PrFeGa3 (P4/mmm)

The starting structure is that of HoRuGa3 (Pm-3m), with Ho replaced by Pr, and Ru replaced by Fe.

Method
VASP relaxed the atoms and the lattice in PBE, with PBE PAW potentials (Fe_pv, Ga_d, Pr_3), a 520 eV cutoff, Gaussian smearing of 0.1 eV and 4×4×4 k-points along the computed cell's own vectors. The spins are collinear and spin–orbit coupling is left out, so no moment has an orbital part. An atom's moment is the part within a sphere round it, so the atoms' moments needn't add up to the cell's. In a test, such moments on V to Ni lay typically 0.2 to 0.4 μB from measured ordered moments. In a test, a search of spin orders like the one below ended with antiparallel spins for three in four known antiferromagnets, and with parallel ones for seven in eight ferromagnets.

Computing times, on virtual CPUs of a shared server
Method | k-points | Work | Runs | Total CPU time
PBE (VASP) | 4×4×4 | 1 cell of 15 atoms, relaxed | 6 | 1.7 h
A total includes any relaxation, mostly from another method's geometry, and further runs for band edges, spin states, other properties or references, whose cells and meshes can differ.

The relaxed crystal lies within 0.1 Å of the higher symmetry Pm-3m. In a test of crystals so near a higher symmetry, about one in twenty had stopped over 1 meV per atom short of its minimum. The 4f electrons of Pr are frozen in the core, as in Pr³⁺, so no computed moment includes theirs. By Hund's rules the free ion has 3.2 μB, from spin and orbit together, and a crystal's field can lower that. The PBE formation energy is against the pure elements, each relaxed by the same method, and has no fitted corrections. In a test on known compounds, such values lay typically 0.05 eV per atom from measured enthalpies, and over 0.18 in one case of ten. It doesn't show whether the crystal is stable against other compounds.

Structure
The crystal is tetragonal, P4/mmm (No. 123), with a = 6.554 Å, c = 6.511 Å. These and the sites are of the conventional cell, and the computed one has 15 atoms.

Element | Site | Position | Spin moment in PBE, without the 4f electrons of Pr (μB)
Fe | 2f | 0, 1/2, 0 | 2.08
Fe | 1b | 0, 0, 1/2 | −2.10
Ga | 1d | 1/2, 1/2, 1/2 | 0.02
Ga | 8r | 0.2036, 0.2036, 0.2035 | −0.01
Pr | 2e | 0, 1/2, 1/2 | −0.02
Pr | 1c | 1/2, 1/2, 0 | 0.01

Results
Property | Method and value
Net spin moment of the 15-atom cell, without the 4f electrons of Pr | PBE gives 1.93 μB
Formation energy | PBE gives −0.370 eV/atom
Volume | PBE gives 18.64 Å³ per atom

In PBE the state given has antiparallel spins that don't cancel, and no gap or one of under 0.1 eV. Its spins started with sizes of 3 μB on Fe. The crystal was first relaxed from a start with parallel spins, and one other pattern of signs was then tried at that geometry. That lay 68 meV per atom of Fe below the first state, so it was relaxed in its turn and is the one given. The first had parallel spins, with a net moment of 4.14 μB for this cell. An order that wasn't tried may lie lower. The relaxation kept the symmetry of the atoms and their starting spins. Any distortions of under 0.02 Å were then averaged out. The crystal started in the space group Pm-3m and ended in P4/mmm. That change may belong to this one state at 0 K, and need not be seen in a sample.